Computed properties of Zr3PdAl3Ge2 (P-62m)

The starting structure is a calculated one from the Alexandria database (agm002195819).

The geometry is from PBEsol (our DFT code, 420 eV cutoff) under symmetry constraints. Single-point runs followed with the hybrid HSE06 (our DFT code). Values from the machine-learned potential PET-OMat-S and mBEEF (VASP) follow a separate relaxation.

Computing times, on virtual CPUs of a shared AMD EPYC server
Method | k-points | One run
PBEsol (our DFT code) | 5×5×8 | 28 s on 1 CPU
r2SCAN (our DFT code) | 5×5×8 | 48 s on 1 CPU
mBEEF (VASP) | 5×5×8 | not given
HSE12s (our DFT code) | 5×5×8 | 59 s on 4 CPUs
HSE06 (our DFT code) | 5×5×8 | 64 s on 4 CPUs
PET-OMat-S | n/a | under 1 s on 1 CPU
PBEsol+DMFT (w2dynamics) | 10×8×8 | not given
One run is the wall time to compute the 9-atom cell from scratch, at fixed geometry with those k-points, plus any analysis of its bands, orbitals and charges, which differs between methods. DMFT's k-points and times are for primitive cells, which can have fewer atoms, and one run covers its bands and all the iterations of its loop.

HSE06 tends to make a metal's bands too wide and its moments too large, so a GGA is often nearer to measurement. mBEEF is a meta-GGA that was fitted to molecules, solids and adsorption together. The density of states is a broadened average over interpolated bands, and can be 20% or more from the value at the Fermi level itself.

The crystal is hexagonal (P-62m). Its primitive cell in fractional coordinates:
a, b, c = 6.765, 6.765, 3.889 Å; α, β, γ = 90°, 90°, 120°
Al 0 0.2424 0.5
Al 0.2424 0 0.5
Al 0.7576 0.7576 0.5
Ge 0.6667 0.3333 0.5
Ge 0.3333 0.6667 0.5
Zr 0 0.5833 0
Zr 0.5833 0 0
Zr 0.4167 0.4167 0
Pd 0 0 0

Property | PBEsol | HSE06 | PET-OMat-S | mBEEF
Formation energy (eV/atom) | −0.736 | n/a | −0.694 | −0.765
Volume per atom (Å³) | 17.13 | n/a | 17.72 | 17.27
Bulk modulus (GPa) | 133 | n/a | 114 | n/a
Density of states at E_F (states/eV per atom) | 0.71 | 0.51 | n/a | 0.64
Shear modulus (GPa) | 50 | n/a | 23 | n/a
Debye temperature from elasticity (K) | 360 | n/a | 249 | n/a
Highest phonon at Γ (cm⁻¹) | 347 | n/a | 326 | n/a

It has no band gap in PBEsol, and the states at the Fermi level are mainly Zr d. It has none in HSE12s or HSE06 either. Dynamical mean-field theory (PBEsol+DMFT in w2dynamics; U = 5.1 eV and J = 0.7 eV on Pd d) describes the paramagnet at 600 K. Such results depend on U and J. The paramagnet is a Fermi liquid. It has a mass enhancement of 1.0 and no large unscreened d moment.

At 0 K, PET-OMat-S finds no imaginary vibration in a supercell of 72 atoms.